AgHgAsO4 (I-4)

AgHgAsO4 was derived from AgZnAsO4 (I-4) by replacing Zn by Hg.

HSE06: hybrid DFT (VASP), gave the structure
r2SCAN: meta-GGA DFT (VASP), relaxed for itself
MACE-MPA-0: machine-learned potential, relaxed for itself

Computing times, on virtual CPUs of a shared Intel Xeon server
Method | k-points | One run
HSE06 (VASP) | 3×3×3 | 5.7 min on 2 CPUs
r2SCAN (VASP) | 7×7×7 | 7 min on 2 CPUs
MGGAC (VASP) | 7×7×7 | 11 min on 1 CPU
mBJ (VASP) | 7×7×7 | 5.5 min on 1 CPU
MACE-MPA-0 | n/a | under 1 s on 1 CPU
One run is the wall time to compute the 7-atom cell from scratch, at fixed geometry with those k-points, plus any analysis of its bands, orbitals and charges, which differs between methods. Semilocal runs correct the energies, forces and stresses of HSE06 (VASP) for a coarse k-mesh, and a single run's time leaves them out.

A machine-learned potential finds that this structure, once disturbed, distorts and gains at least 6 meV per atom. Spin-orbit coupling is left out of the properties listed below, though the crystal holds Hg. The HSE06 k-mesh is coarse, which can put its gap about 0.05 eV off.

Property | Method and value
Band gap (eV) | HSE06 gives 1.66, r2SCAN gives 0.30
Formation energy (eV/atom) | HSE06 gives −0.764, r2SCAN gives −0.802, MACE-MPA-0 gives −0.861
Volume per atom (Å³) | HSE06 gives 17.66, r2SCAN gives 16.95, MACE-MPA-0 gives 17.68
Bulk modulus (GPa) | MACE-MPA-0 gives 31
Harmonic-mean electron mass (m_e) | r2SCAN gives 0.388
Harmonic-mean hole mass (m_e) | r2SCAN gives 2.35

In HSE06 the conduction edge is mainly Hg s, O s and O p. In VASP, PBEsol gives a formation energy of −0.710 eV/atom (while in Quantum ESPRESSO it gives −0.653 eV/atom). mBJ in the program VASP disagrees on the harmonic-mean hole mass, giving 3.33 m_e.

At 0 K, PBEsol in the program Quantum ESPRESSO finds it unstable, with imaginary vibration at the zone centre (down to 32i cm⁻¹).

The crystal is tetragonal (I-4). Its primitive cell in POSCAR format:
AgHgAsO4
1.0
-2.5 2.5 4.945
2.5 -2.5 4.945
2.5 2.5 -4.945
O Hg As Ag
4 1 1 1
Direct
0.2277 0.6187 0.0434
0.3813 0.4247 0.6089
0.5753 0.1843 0.9566
0.8157 0.7723 0.3911
0.25 0.75 0.5
0.5 0.5 0
0 0 0

Ag has 4 O at 2.37 Å; Hg has 4 O at 2.24 Å; As has 4 O at 1.70 Å.